BaAgCoF6 (Cc)

The starting structure is that of LiSrGaF6 (P-31c), with Ga replaced by Co, Li replaced by Ag, and Sr replaced by Ba.

VASP relaxed the atoms and the lattice in PBE+U, with PBE PAW potentials (F, Co, Ag, Ba_sv_GW), a 520 eV cutoff, Gaussian smearing of 0.05 eV, U = 3.32 eV on Co d and 5×5×2 k-points along the computed cell's own vectors. r2SCAN was run once at that geometry, with no U, from the same starting spins. The spins are collinear and spin–orbit coupling is left out, so no moment has an orbital part. An atom's moment is the part within a sphere round it, so the atoms' moments needn't add up to the cell's. In a test, such moments on V to Ni lay typically 0.2 to 0.4 μB from measured ordered moments. In a test, a search of spin orders like the one below ended with antiparallel spins for three in four known antiferromagnets, and with parallel ones for seven in eight ferromagnets.

Computing times, on virtual CPUs of a shared server
Method | k-points | Work | Runs | Total CPU time
PBE+U (VASP) | 5×5×2 | 1 cell of 18 atoms, relaxed | 29 | 42 h
r2SCAN (VASP) | 5×5×2 | 1 cell of 18 atoms, fixed geometry | 1 | 16 h
A total includes any relaxation, mostly from another method's geometry, and further runs for band edges, spin states, other properties or references, whose cells and meshes can differ.

The relaxed crystal lies within 0.1 Å of the higher symmetry P-31c. In a test of crystals so near a higher symmetry, about one in twenty had stopped over 1 meV per atom short of its minimum. The PBE+U formation energy is against the pure elements, each relaxed by the same method but with no U on Co. It includes the fitted corrections of Wang et al. (2021) that the Materials Project uses: −0.462 eV for each F and −1.638 eV for each Co. In a test on known compounds, such values lay typically 0.05 eV per atom from measured enthalpies, and over 0.18 in one case of ten. It doesn't show whether the crystal is stable against other compounds.

The crystal is monoclinic, Cc (No. 9), with a = 5.851 Å, b = 10.193 Å, c = 10.558 Å, β = 90.0°. These and the sites are of the conventional cell, and the computed one has 18 atoms.

Element | Site | Position | Spin moment in PBE+U (μB) | Spin moment in r2SCAN (μB)
F | 4a | 0.2282, 0.1645, 0.8570 | 0.11 | 0.12
F | 4a | 0.2676, 0.3338, 0.1449 | 0.10 | 0.11
F | 4a | 0.1307, 0.4671, 0.3567 | 0.11 | 0.12
F | 4a | 0.3575, 0.0299, 0.6449 | 0.09 | 0.09
F | 4a | 0.1333, 0.1954, 0.3573 | 0.09 | 0.09
F | 4a | 0.3688, 0.6986, 0.1448 | 0.11 | 0.12
Co | 4a | 0.4973, 0.1669, 0.7509 | 3.25 | 3.21
Ag | 4a | 0.4980, 0.1664, 0.2502 | 0.05 | 0.07
Ba | 4a | 0.4988, 0.4988, 0.0005 | 0.01 | 0.01

Net spin moment of the 18-atom cell: PBE+U gives 8.00 μB, r2SCAN gives 8.00 μB
Formation energy: PBE+U gives −2.676 eV/atom
Volume: PBE+U gives 17.49 Å³ per atom

In PBE+U the state given has parallel spins, and a gap at the computed k-points. Its spins started with sizes of 4 μB on Co. The crystal was first relaxed from a start with parallel spins, and one other pattern of signs was then tried at that geometry. The first state was taken further. The other had antiparallel spins that cancel, and lay 2 meV per atom of Co above it. So small a difference leaves the true order open. The same was done from low starting moments on Co, which ended 36 meV per atom higher, with no moment on Co. While the symmetry was kept, the lowest of these states had partly filled d levels and no gap. So it was relaxed again with no symmetry, which lets the d orbitals fill otherwise. That lowered it by 23 meV per atom, and gave the structure and values here. The orders weren't compared again. Any distortions of under 0.02 Å were then averaged out. The crystal started in the space group P-31c and ended in Cc. That change may belong to this one state at 0 K, and need not be seen in a sample.